Computed properties of Ti2Sn2S5Te3 (Pm)

The starting structure is that of SnS2 (P6_3mc), with 1/2 of the Sn replaced by Ti and 3/8 of the S replaced by Te in one ordered arrangement.

Method
PBE+D3(BJ): plane-wave DFT (VASP), gave the structure

Computing times, on virtual CPUs of a shared server
Method | k-points | One run
PBE+D3(BJ) (VASP) | 5×8×3 | 3.7 min on 4 CPUs
One run is the wall time to compute the 12-atom cell from scratch, at fixed geometry with those k-points, plus any analysis of its bands, orbitals and charges, which differs between methods.

The density of states is a broadened average over interpolated bands, and can be 20% or more from the value at the Fermi level itself. The formation energy's elemental references include the S8 molecule.

Structure
Monoclinic, Pm (No. 6), with a = 6.489 Å, b = 3.623 Å, c = 12.119 Å, β = 90.2°
S 1a (0.682, 0, 0.7513), 1b (0.815, 1/2, 0.2326), 1a (0.973, 0, 0.0069), 1a (0.348, 0, 0.2388), 1b (0.508, 1/2, 0.0079)
Ti 1b (0.817, 1/2, 0.6494), 1a (0.658, 0, 0.1216)
Sn 1a (0.343, 0, 0.6287), 1b (0.165, 1/2, 0.1212)
Te 1a (0.981, 0, 0.4888), 1b (0.154, 1/2, 0.7831), 1b (0.556, 1/2, 0.4696)

Properties
Method | Formation energy (eV/atom) | Volume per atom (Å³) | Density of states within 0.4 eV of E_F (states/eV per atom)
PBE+D3(BJ) | −0.689 | 23.74 | 0.37

It has no band gap in PBE+D3(BJ), and the states at the Fermi level are mainly Ti d and Te p.